Relaxed structures: SnSi4O9

Hydrostatic pressure was applied to SnSi4O9. The atoms and the lattice relaxed at each pressure.

SnSi4O9 (C2), at 1.5 GPa, relaxed in HSE06:
{"group": "C2", "cell": {"a": 7.047, "b": 11.051, "c": 4.343, "beta": 114.09}, "sites": [["O", "2a", 0, 0.2541, 0], ["O", "4c", 0.113, 0.8129, 0.8437], ["O", "4c", 0.1176, 0.5787, 0.847], ["O", "4c", 0.1835, 0.4199, 0.4727], ["O", "4c", 0.2206, 0.6926, 0.3858], ["Si", "2a", 0, 0.6882, 0], ["Si", "2b", 0, 0.5063, 0.5], ["Si", "4c", 0.2148, 0.2893, 0.3148], ["Sn", "2a", 0, 0.9832, 0]]}

SnSi4O9 (C2), at 1.5 GPa, relaxed in PBEsol:
{"group": "C2", "cell": {"a": 7.027, "b": 11.003, "c": 4.366, "beta": 114.33}, "sites": [["O", "2a", 0, 0.252, 0], ["O", "4c", 0.1113, 0.8133, 0.8434], ["O", "4c", 0.1216, 0.5782, 0.8514], ["O", "4c", 0.1859, 0.4207, 0.4736], ["O", "4c", 0.2226, 0.6899, 0.3874], ["Si", "2a", 0, 0.6888, 0], ["Si", "2b", 0, 0.5071, 0.5], ["Si", "4c", 0.2164, 0.2889, 0.3159], ["Sn", "2a", 0, 0.9887, 0]]}

SnSi4O9 (C2), at 1.5 GPa, relaxed in r2SCAN:
{"group": "C2", "cell": {"a": 7.046, "b": 11.054, "c": 4.341, "beta": 114.05}, "sites": [["O", "2a", 0, 0.2545, 0], ["O", "4c", 0.1128, 0.813, 0.8434], ["O", "4c", 0.1176, 0.5786, 0.8471], ["O", "4c", 0.1842, 0.4201, 0.4734], ["O", "4c", 0.2213, 0.6924, 0.3858], ["Si", "2a", 0, 0.688, 0], ["Si", "2b", 0, 0.5061, 0.5], ["Si", "4c", 0.2147, 0.2893, 0.315], ["Sn", "2a", 0, 0.9833, 0]]}

SnSi4O9 (C2), at 1.5 GPa, relaxed in r2SCAN+rVV10:
{"group": "C2", "cell": {"a": 7.019, "b": 11.008, "c": 4.335, "beta": 114.04}, "sites": [["O", "2a", 0, 0.2541, 0], ["O", "4c", 0.112, 0.8131, 0.843], ["O", "4c", 0.1188, 0.5784, 0.8482], ["O", "4c", 0.1852, 0.4203, 0.4739], ["O", "4c", 0.2224, 0.6914, 0.3862], ["Si", "2a", 0, 0.6883, 0], ["Si", "2b", 0, 0.5062, 0.5], ["Si", "4c", 0.215, 0.2891, 0.3154], ["Sn", "2a", 0, 0.9854, 0]]}

SnSi4O9 (C2), at 3 GPa, relaxed in HSE06:
{"group": "C2", "cell": {"a": 7.016, "b": 10.998, "c": 4.335, "beta": 114.1}, "sites": [["O", "2a", 0, 0.2537, 0], ["O", "4c", 0.1123, 0.813, 0.8433], ["O", "4c", 0.1187, 0.5786, 0.8481], ["O", "4c", 0.1843, 0.4201, 0.473], ["O", "4c", 0.2216, 0.6917, 0.3861], ["Si", "2a", 0, 0.6884, 0], ["Si", "2b", 0, 0.5065, 0.5], ["Si", "4c", 0.2152, 0.289, 0.3152], ["Sn", "2a", 0, 0.9853, 0]]}

SnSi4O9 (C2), at 3 GPa, relaxed in PBEsol:
{"group": "C2", "cell": {"a": 6.996, "b": 10.952, "c": 4.358, "beta": 114.34}, "sites": [["O", "2a", 0, 0.2515, 0], ["O", "4c", 0.1105, 0.8135, 0.8429], ["O", "4c", 0.1227, 0.5781, 0.8525], ["O", "4c", 0.1867, 0.4209, 0.4738], ["O", "4c", 0.2237, 0.6889, 0.3877], ["Si", "2a", 0, 0.689, 0], ["Si", "2b", 0, 0.5072, 0.5], ["Si", "4c", 0.2169, 0.2887, 0.3164], ["Sn", "2a", 0, 0.9907, 0]]}

SnSi4O9 (C2), at 3 GPa, relaxed in r2SCAN:
{"group": "C2", "cell": {"a": 7.016, "b": 11.002, "c": 4.333, "beta": 114.05}, "sites": [["O", "2a", 0, 0.2541, 0], ["O", "4c", 0.1121, 0.8131, 0.8431], ["O", "4c", 0.1187, 0.5784, 0.8481], ["O", "4c", 0.185, 0.4203, 0.4737], ["O", "4c", 0.2223, 0.6915, 0.3862], ["Si", "2a", 0, 0.6883, 0], ["Si", "2b", 0, 0.5062, 0.5], ["Si", "4c", 0.215, 0.2891, 0.3154], ["Sn", "2a", 0, 0.9853, 0]]}

SnSi4O9 (C2), at 3 GPa, relaxed in r2SCAN+rVV10:
{"group": "C2", "cell": {"a": 6.99, "b": 10.96, "c": 4.327, "beta": 114.04}, "sites": [["O", "2a", 0, 0.2537, 0], ["O", "4c", 0.1113, 0.8132, 0.8426], ["O", "4c", 0.1198, 0.5782, 0.8492], ["O", "4c", 0.186, 0.4205, 0.4742], ["O", "4c", 0.2234, 0.6906, 0.3864], ["Si", "2a", 0, 0.6885, 0], ["Si", "2b", 0, 0.5063, 0.5], ["Si", "4c", 0.2154, 0.2889, 0.3159], ["Sn", "2a", 0, 0.9872, 0]]}

SnSi4O9 (C2), at 4.5 GPa, relaxed in HSE06:
{"group": "C2", "cell": {"a": 6.986, "b": 10.949, "c": 4.327, "beta": 114.11}, "sites": [["O", "2a", 0, 0.2533, 0], ["O", "4c", 0.1116, 0.8131, 0.843], ["O", "4c", 0.1198, 0.5784, 0.8492], ["O", "4c", 0.1851, 0.4203, 0.4733], ["O", "4c", 0.2226, 0.6908, 0.3864], ["Si", "2a", 0, 0.6886, 0], ["Si", "2b", 0, 0.5066, 0.5], ["Si", "4c", 0.2157, 0.2888, 0.3156], ["Sn", "2a", 0, 0.9872, 0]]}

SnSi4O9 (C2), at 4.5 GPa, relaxed in PBEsol:
{"group": "C2", "cell": {"a": 6.967, "b": 10.905, "c": 4.35, "beta": 114.36}, "sites": [["O", "2a", 0, 0.2512, 0], ["O", "4c", 0.1098, 0.8136, 0.8425], ["O", "4c", 0.1237, 0.5779, 0.8535], ["O", "4c", 0.1875, 0.4211, 0.4742], ["O", "4c", 0.2247, 0.688, 0.3881], ["Si", "2a", 0, 0.6892, 0], ["Si", "2b", 0, 0.5073, 0.5], ["Si", "4c", 0.2174, 0.2885, 0.317], ["Sn", "2a", 0, 0.9926, 0]]}

SnSi4O9 (C2), at 4.5 GPa, relaxed in r2SCAN:
{"group": "C2", "cell": {"a": 6.986, "b": 10.955, "c": 4.326, "beta": 114.06}, "sites": [["O", "2a", 0, 0.2537, 0], ["O", "4c", 0.1114, 0.8132, 0.8426], ["O", "4c", 0.1197, 0.5782, 0.8491], ["O", "4c", 0.1858, 0.4205, 0.4741], ["O", "4c", 0.2233, 0.6906, 0.3864], ["Si", "2a", 0, 0.6885, 0], ["Si", "2b", 0, 0.5063, 0.5], ["Si", "4c", 0.2155, 0.2889, 0.3159], ["Sn", "2a", 0, 0.9872, 0]]}

SnSi4O9 (C2), at 4.5 GPa, relaxed in r2SCAN+rVV10:
{"group": "C2", "cell": {"a": 6.962, "b": 10.915, "c": 4.32, "beta": 114.05}, "sites": [["O", "2a", 0, 0.2534, 0], ["O", "4c", 0.1107, 0.8133, 0.8422], ["O", "4c", 0.1207, 0.5781, 0.8501], ["O", "4c", 0.1867, 0.4207, 0.4745], ["O", "4c", 0.2243, 0.6897, 0.3867], ["Si", "2a", 0, 0.6887, 0], ["Si", "2b", 0, 0.5064, 0.5], ["Si", "4c", 0.2158, 0.2887, 0.3163], ["Sn", "2a", 0, 0.989, 0]]}

SnSi4O9 (C2), at 6 GPa, relaxed in HSE06:
{"group": "C2", "cell": {"a": 6.958, "b": 10.904, "c": 4.32, "beta": 114.12}, "sites": [["O", "2a", 0, 0.253, 0], ["O", "4c", 0.1109, 0.8132, 0.8425], ["O", "4c", 0.1207, 0.5783, 0.8501], ["O", "4c", 0.1859, 0.4205, 0.4736], ["O", "4c", 0.2235, 0.6899, 0.3867], ["Si", "2a", 0, 0.6888, 0], ["Si", "2b", 0, 0.5067, 0.5], ["Si", "4c", 0.2161, 0.2887, 0.3161], ["Sn", "2a", 0, 0.989, 0]]}

SnSi4O9 (C2), at 6 GPa, relaxed in PBEsol:
{"group": "C2", "cell": {"a": 6.941, "b": 10.862, "c": 4.342, "beta": 114.39}, "sites": [["O", "2a", 0, 0.2509, 0], ["O", "4c", 0.1091, 0.8137, 0.8421], ["O", "4c", 0.1245, 0.5778, 0.8546], ["O", "4c", 0.1882, 0.4213, 0.4745], ["O", "4c", 0.2255, 0.6872, 0.3885], ["Si", "2a", 0, 0.6893, 0], ["Si", "2b", 0, 0.5074, 0.5], ["Si", "4c", 0.2178, 0.2884, 0.3174], ["Sn", "2a", 0, 0.9942, 0]]}

SnSi4O9 (C2), at 6 GPa, relaxed in r2SCAN:
{"group": "C2", "cell": {"a": 6.959, "b": 10.91, "c": 4.318, "beta": 114.07}, "sites": [["O", "2a", 0, 0.2534, 0], ["O", "4c", 0.1108, 0.8133, 0.8423], ["O", "4c", 0.1207, 0.5781, 0.8501], ["O", "4c", 0.1865, 0.4207, 0.4743], ["O", "4c", 0.2242, 0.6898, 0.3867], ["Si", "2a", 0, 0.6887, 0], ["Si", "2b", 0, 0.5064, 0.5], ["Si", "4c", 0.2158, 0.2887, 0.3163], ["Sn", "2a", 0, 0.9888, 0]]}

SnSi4O9 (C2), at 6 GPa, relaxed in r2SCAN+rVV10:
{"group": "C2", "cell": {"a": 6.935, "b": 10.874, "c": 4.312, "beta": 114.05}, "sites": [["O", "2a", 0, 0.2532, 0], ["O", "4c", 0.11, 0.8134, 0.8418], ["O", "4c", 0.1216, 0.5779, 0.851], ["O", "4c", 0.1875, 0.4209, 0.4749], ["O", "4c", 0.2252, 0.689, 0.3869], ["Si", "2a", 0, 0.6888, 0], ["Si", "2b", 0, 0.5065, 0.5], ["Si", "4c", 0.2162, 0.2886, 0.3168], ["Sn", "2a", 0, 0.9905, 0]]}
